Relaxed structures: SrZrTe6

Biaxial strain was applied to a sheet of SrZrTe6 in its plane. Positive strain is tensile. Only the atoms relaxed in the strained cells.

A sheet of SrZrTe6, +1.2% biaxial strain in its plane, relaxed in PBEsol (VASP):
8
Lattice="4.3467 0 0 0 4.3467 0 0 0 22.1979" pbc="T T F"
Te 0 0 6.559
Te 2.173 2.173 6.559
Sr 2.173 0 9.255
Te 0 2.173 10.522
Te 2.173 0 12.541
Zr 0 2.173 13.462
Te 0 0 15.648
Te 2.173 2.173 15.648

A sheet of SrZrTe6, +2.4% biaxial strain in its plane, relaxed in PBEsol (VASP):
8
Lattice="4.3983 0 0 0 4.3983 0 0 0 22.1979" pbc="T T F"
Te 0 0 6.592
Te 2.199 2.199 6.592
Sr 2.199 0 9.275
Te 0 2.199 10.52
Te 2.199 0 12.548
Zr 0 2.199 13.453
Te 0 0 15.607
Te 2.199 2.199 15.607

A sheet of SrZrTe6, +3.6% biaxial strain in its plane, relaxed in PBEsol (VASP):
8
Lattice="4.4498 0 0 0 4.4498 0 0 0 22.1979" pbc="T T F"
Te 0 0 6.625
Te 2.225 2.225 6.625
Sr 2.225 0 9.29
Te 0 2.225 10.518
Te 2.225 0 12.555
Zr 0 2.225 13.445
Te 0 0 15.569
Te 2.225 2.225 15.569
